Relaxed structures: Cs2PtCl2Br2

In Cs2PtCl2Br2, one Br atom in 8 was replaced by O, Se or Te. All runs used one cell of 28 atoms, in which the atoms and the lattice relaxed.

O substituting for Br in Cs2PtCl2Br2 (Pmm2), 1 in 8, spin-polarized, relaxed in HSE06:
28
Lattice="0 7.7504 7.7674 0 -7.5379 7.5544 9.64 -0.1063 -7.6609" pbc="T T T"
Pt 7.191 -0.056 -3.961
Br 7.204 -1.782 -2.239
Br 7.232 1.673 -2.241
Cs 9.615 -7.632 -0.088
Cs 4.845 0.012 0.018
Cl 7.203 -5.954 1.95
Cl 2.41 -1.586 2.043
Cl 2.41 1.731 2.044
Cl 7.332 -1.583 2.057
Cl 7.257 1.69 2.057
Cl 7.128 6.061 2.164
Cs 4.842 -3.739 3.503
Cs 9.618 3.905 3.61
Pt 2.41 0.101 3.706
Pt 7.269 0.05 3.7
Cs 0.113 3.769 3.713
Cs 4.707 3.769 3.713
O 2.41 1.437 5.001
Br 2.41 -5.842 5.326
Br 7.256 -1.675 5.421
Br 2.41 -1.61 5.446
Br 7.228 1.779 5.42
Br 2.41 5.996 5.552
Cs 0.085 0.196 7.577
Cs 4.735 0.196 7.577
Cl 2.41 -1.461 9.735
Cl 2.41 1.817 9.731
Pt 2.41 0.178 11.377

O substituting for Br in Cs2PtCl2Br2 (Pmm2), 1 in 8, spin-polarized, relaxed in PBEsol:
28
Lattice="0 7.5456 7.5594 0 -7.3083 7.3218 9.4536 -0.1186 -7.4406" pbc="T T T"
Pt 7.042 -0.063 -3.85
Br 7.063 -1.779 -2.136
Br 7.083 1.656 -2.138
Cs 9.414 -7.418 -0.098
Cs 4.766 0.009 0.021
Cl 7.06 -5.74 1.839
Cl 2.363 -1.575 1.942
Cl 2.363 1.71 1.926
Cl 7.219 -1.569 1.959
Cl 7.121 1.687 1.958
Cl 6.961 5.858 2.078
Cs 4.761 -3.628 3.387
Cs 9.42 3.799 3.506
Pt 2.363 0.095 3.587
Pt 7.139 0.055 3.59
Cs 0.136 3.646 3.639
Cs 4.59 3.646 3.639
O 2.363 1.433 4.884
Br 2.363 -5.614 5.211
Br 7.117 -1.66 5.304
Br 2.363 -1.617 5.311
Br 7.098 1.775 5.302
Br 2.363 5.813 5.464
Cs 0.109 0.23 7.339
Cs 4.618 0.23 7.339
Cl 2.363 -1.42 9.431
Cl 2.363 1.842 9.429
Pt 2.363 0.211 11.062

O substituting for Br in Cs2PtCl2Br2 (Pmm2), 1 in 8, spin-polarized, relaxed in r2SCAN:
28
Lattice="0 7.6753 7.6874 0 -7.4231 7.435 9.5713 -0.1261 -7.5612" pbc="T T T"
Cs 9.536 -0.121 -7.529
Pt 7.122 -0.068 -3.911
Br 7.146 -1.799 -2.183
Br 7.163 1.668 -2.186
Cs 4.821 0.005 0.032
Cl 7.14 -5.846 1.875
Cl 2.393 -1.588 1.984
Cl 7.318 -1.581 2.002
Cl 2.393 1.733 1.979
Cl 7.217 1.704 2.001
Cl 7.039 5.968 2.128
Cs 4.815 -3.678 3.432
Cs 9.542 3.871 3.558
Pt 2.393 0.104 3.654
Pt 7.235 0.058 3.651
Cs 0.127 3.713 3.687
Cs 4.659 3.713 3.687
O 2.393 1.443 4.955
Br 2.393 -5.723 5.277
Br 7.21 -1.673 5.378
Br 2.393 -1.623 5.39
Br 7.194 1.794 5.375
Br 2.393 5.914 5.542
Cs 0.108 0.244 7.458
Cs 4.678 0.244 7.458
Cl 2.393 -1.426 9.591
Cl 2.393 1.865 9.594
Pt 2.393 0.217 11.242

O substituting for Br in Cs2PtCl2Br2 (Pmm2), 1 in 8, spin-polarized, relaxed in r2SCAN+D3(BJ):
28
Lattice="0 7.5988 7.5904 0 -7.3031 7.2952 9.4958 -0.1478 -7.4428" pbc="T T T"
Cs 9.455 -0.145 -7.403
Pt 7.051 -0.077 -3.853
Br 7.089 -1.805 -2.126
Br 7.094 1.659 -2.132
Cs 4.789 0.003 0.04
Cl 7.074 -5.735 1.793
Cl 2.374 -1.581 1.933
Cl 7.29 -1.566 1.943
Cl 2.374 1.728 1.946
Cl 7.17 1.716 1.941
Cl 6.954 5.885 2.091
Cs 4.783 -3.613 3.351
Cs 9.46 3.838 3.498
Pt 2.374 0.092 3.614
Pt 7.193 0.071 3.59
Cs 0.126 3.678 3.642
Cs 4.622 3.678 3.642
O 2.374 1.42 4.926
Br 2.374 -5.614 5.204
Br 2.374 -1.651 5.332
Br 7.155 -1.657 5.317
Br 7.149 1.807 5.311
Br 2.374 5.826 5.511
Cs 0.132 0.292 7.31
Cs 4.616 0.292 7.31
Cl 2.374 -1.387 9.421
Cl 2.374 1.903 9.432
Pt 2.374 0.251 11.074

Se substituting for Br in Cs2PtCl2Br2 (Pmm2), 1 in 8, spin-polarized, relaxed in HSE06:
28
Lattice="0 7.7116 7.714 0 -7.7571 7.7596 9.6627 0.0228 -7.7368" pbc="T T T"
Pt 7.271 0.017 -4.004
Br 7.265 -1.712 -2.286
Br 7.292 1.745 -2.285
Cs 4.832 -0.007 -0.016
Cl 2.416 -1.691 2.046
Cl 7.266 -6.103 2.109
Cl 7.236 -1.644 2.087
Cl 2.416 1.622 2.078
Cl 7.228 1.631 2.086
Cl 7.258 6.09 2.064
Cs 4.822 3.891 3.549
Cs 4.832 -3.886 3.591
Cs 9.662 3.848 3.568
Pt 2.416 -0.004 3.742
Pt 7.223 -0.006 3.733
Se 2.416 1.655 5.388
Br 2.416 6.004 5.433
Br 2.416 -6.007 5.483
Br 2.416 -1.744 5.451
Br 7.229 -1.735 5.451
Br 7.202 1.722 5.451
Cs 0.008 -0.039 7.764
Cs 4.823 -0.039 7.764
Cl 2.416 -1.66 9.83
Cl 2.416 1.615 9.832
Cs 0.01 -3.866 11.308
Pt 2.416 -0.023 11.477
Cs -0.001 -0.053 15.457

Se substituting for Br in Cs2PtCl2Br2 (Pmm2), 1 in 8, spin-polarized, relaxed in PBEsol:
28
Lattice="0 7.4982 7.5026 0 -7.5296 7.534 9.4839 0.0157 -7.5183" pbc="T T T"
Pt 7.139 0.011 -3.895
Br 7.133 -1.708 -2.184
Br 7.157 1.73 -2.184
Cs 4.747 -0.003 -0.02
Cl 2.371 -1.678 1.948
Cl 7.134 -5.89 2.004
Cl 7.1 -1.633 1.989
Cl 2.371 1.615 1.974
Cl 7.092 1.624 1.988
Cl 7.126 5.881 1.973
Cs 4.748 -3.779 3.485
Cs 9.478 3.735 3.469
Cs 4.725 3.777 3.46
Pt 2.371 -0.005 3.63
Pt 7.087 -0.004 3.623
Br 2.371 -1.735 5.334
Br 7.092 -1.724 5.334
Se 2.371 1.651 5.277
Br 7.069 1.714 5.334
Br 2.371 5.799 5.328
Br 2.371 -5.788 5.365
Cs 0.015 -0.02 7.544
Cs 4.727 -0.02 7.544
Cs 9.478 -0.018 7.499
Cl 2.371 -1.636 9.52
Cl 2.371 1.62 9.521
Cs 0.017 -3.753 10.994
Pt 2.371 -0.008 11.156

Se substituting for Br in Cs2PtCl2Br2 (Pmm2), 1 in 8, spin-polarized, relaxed in r2SCAN:
28
Lattice="0 7.6248 7.6244 0 -7.6624 7.6619 9.5995 0.0188 -7.6431" pbc="T T T"
Pt 7.225 0.014 -3.955
Br 7.22 -1.723 -2.233
Br 7.24 1.749 -2.232
Cs 4.801 -0.006 -0.014
Cl 2.4 -1.692 1.996
Cl 7.184 -1.649 2.036
Cl 2.4 1.631 2.024
Cl 7.179 1.638 2.035
Cl 7.216 5.995 2.017
Cl 7.221 -6.006 2.054
Cs 4.803 -3.846 3.534
Cs 4.79 3.845 3.5
Cs 9.596 3.798 3.515
Pt 2.4 0.005 3.704
Pt 7.174 -0.005 3.688
Br 2.4 -5.906 5.441
Br 2.4 -1.749 5.412
Br 7.18 -1.742 5.411
Se 2.4 1.665 5.353
Br 7.159 1.73 5.412
Br 2.4 5.908 5.398
Cs 9.598 -0.025 7.629
Cs 0.007 -0.03 7.676
Cs 4.793 -0.029 7.676
Cl 2.4 -1.658 9.687
Cl 2.4 1.627 9.689
Cs 0.009 -3.818 11.162
Pt 2.4 -0.016 11.341

Se substituting for Br in Cs2PtCl2Br2 (Pmm2), 1 in 8, spin-polarized, relaxed in r2SCAN+D3(BJ):
28
Lattice="0 7.5221 7.5188 0 -7.5599 7.5564 9.5243 0.0189 -7.5376" pbc="T T T"
Pt 7.169 0.014 -3.898
Br 7.163 -1.723 -2.177
Br 7.182 1.749 -2.176
Cs 4.763 -0.005 -0.017
Cl 2.381 -1.69 1.948
Cl 7.164 -5.905 2.007
Cl 7.126 -1.647 1.988
Cl 2.381 1.63 1.976
Cl 7.123 1.636 1.988
Cl 7.161 5.894 1.969
Cs 4.753 3.792 3.443
Cs 4.765 -3.793 3.477
Cs 9.522 3.748 3.458
Pt 7.118 -0.005 3.64
Pt 2.381 0.005 3.655
Se 2.381 1.666 5.303
Br 2.381 5.805 5.346
Br 2.381 -5.804 5.39
Br 2.381 -1.748 5.362
Br 7.124 -1.742 5.36
Br 7.104 1.73 5.361
Cs 0.006 -0.028 7.567
Cs 4.756 -0.028 7.567
Cl 2.381 -1.657 9.533
Cl 2.381 1.624 9.535
Cs 0.009 -3.768 11
Pt 2.381 -0.016 11.187
Cs -0.001 -0.043 15.058

Te substituting for Br in Cs2PtCl2Br2 (Pmm2), 1 in 8, spin-polarized, relaxed in HSE06:
28
Lattice="0 7.687 7.6881 0 -7.8806 7.8811 9.6706 0.0968 -7.7846" pbc="T T T"
Pt 7.306 0.057 -4.026
Br 7.287 -1.674 -2.309
Br 7.322 1.786 -2.308
Cs 4.816 -0.021 -0.019
Cs 9.636 -0.078 0.089
Cl 2.418 -1.755 2.041
Cl 7.313 6.103 2.015
Cl 7.193 -1.68 2.111
Cl 2.418 1.576 2.09
Cl 7.213 1.597 2.11
Cl 7.293 -6.187 2.206
Cs 4.87 3.938 3.47
Cs 4.82 -3.951 3.645
Cs 9.636 -3.846 3.566
Pt 2.418 -0.054 3.751
Pt 7.2 -0.039 3.758
Br 2.418 6.012 5.368
Br 2.418 -1.791 5.465
Br 7.219 -1.771 5.475
Te 2.418 1.737 5.525
Br 7.184 1.689 5.476
Br 2.418 -6.095 5.574
Cs 0.019 7.666 7.669
Cs 4.869 -0.175 7.874
Cl 2.418 -1.773 9.892
Cl 2.418 1.501 9.894
Cs 0.015 3.736 11.333
Pt 2.418 -0.134 11.541

Te substituting for Br in Cs2PtCl2Br2 (Pmm2), 1 in 8, spin-polarized, relaxed in PBEsol:
28
Lattice="0 7.4381 7.4498 0 -7.5999 7.6112 9.543 0.0809 -7.5305" pbc="T T T"
Pt 7.205 0.043 -3.9
Br 7.187 -1.677 -2.191
Br 7.198 1.761 -2.191
Cs 4.749 -0.014 -0.021
Cs 9.495 -0.067 0.085
Cl 2.386 -1.707 1.95
Cl 7.235 5.851 1.914
Cl 7.079 -1.668 1.995
Cl 2.386 1.605 1.987
Cl 7.122 1.59 1.994
Cl 7.193 -5.929 2.074
Cs 9.497 -3.723 3.45
Cs 4.817 3.796 3.369
Cs 4.751 -3.815 3.519
Pt 2.386 -0.015 3.642
Pt 7.109 -0.038 3.63
Br 2.386 5.744 5.236
Br 7.127 -1.758 5.339
Br 7.116 1.68 5.34
Br 2.386 -5.849 5.413
Br 2.386 -1.744 5.351
Te 2.386 1.758 5.424
Cs 0.022 7.424 7.429
Cs 4.82 -0.148 7.615
Cl 2.386 -1.754 9.511
Cl 2.386 1.499 9.511
Cs 0.02 3.623 10.969
Pt 2.386 -0.126 11.149

Te substituting for Br in Cs2PtCl2Br2 (Pmm2), 1 in 8, spin-polarized, relaxed in r2SCAN:
28
Lattice="0 7.5965 7.596 0 -7.7932 7.792 9.6024 0.0984 -7.694" pbc="T T T"
Pt 7.261 0.055 -3.979
Br 7.238 -1.683 -2.259
Br 7.269 1.79 -2.257
Cs 4.782 -0.015 -0.022
Cs 9.562 -0.081 0.103
Cl 2.401 -1.755 1.996
Cl 2.401 1.589 2.043
Cl 7.283 6.006 1.963
Cl 7.121 -1.689 2.061
Cl 7.157 1.599 2.061
Cl 7.247 -6.096 2.159
Cs 4.836 3.894 3.414
Cs 9.568 -3.801 3.512
Cs 4.787 -3.916 3.592
Pt 2.401 -0.042 3.719
Pt 7.143 -0.043 3.715
Br 2.401 5.916 5.326
Br 2.401 -1.792 5.431
Br 7.166 -1.782 5.435
Br 7.134 1.692 5.437
Br 2.401 -5.998 5.536
Te 2.401 1.745 5.498
Cs 0.019 7.581 7.574
Cs 4.842 -0.179 7.797
Cl 2.401 -1.781 9.752
Cl 2.401 1.502 9.751
Cs 0.015 3.68 11.188
Pt 2.401 -0.134 11.407

Te substituting for Br in Cs2PtCl2Br2 (Pmm2), 1 in 8, spin-polarized, relaxed in r2SCAN+D3(BJ):
28
Lattice="0 7.4913 7.4867 0 -7.6982 7.6927 9.5152 0.1034 -7.5897" pbc="T T T"
Pt 7.197 0.056 -3.922
Br 7.17 -1.683 -2.205
Br 7.207 1.791 -2.201
Cs 4.738 -0.011 -0.029
Cs 9.474 -0.084 0.099
Cl 7.223 5.904 1.911
Cl 2.379 -1.752 1.95
Cl 7.05 -1.69 2.014
Cl 2.379 1.589 2
Cl 7.092 1.593 2.015
Cl 7.181 -6.001 2.118
Cs 4.789 3.84 3.352
Cs 4.744 -3.871 3.54
Cs 9.484 -3.755 3.455
Pt 2.379 -0.041 3.673
Pt 7.075 -0.047 3.668
Br 2.379 5.815 5.269
Br 2.379 -1.791 5.384
Br 7.103 -1.787 5.385
Br 7.066 1.688 5.389
Br 2.379 -5.899 5.49
Te 2.379 1.747 5.452
Cs 4.799 -0.187 7.689
Cl 2.379 -1.787 9.601
Cl 2.379 1.491 9.596
Cs 0.014 3.621 11.026
Pt 2.379 -0.14 11.254
Cs 0.019 -0.217 15.151
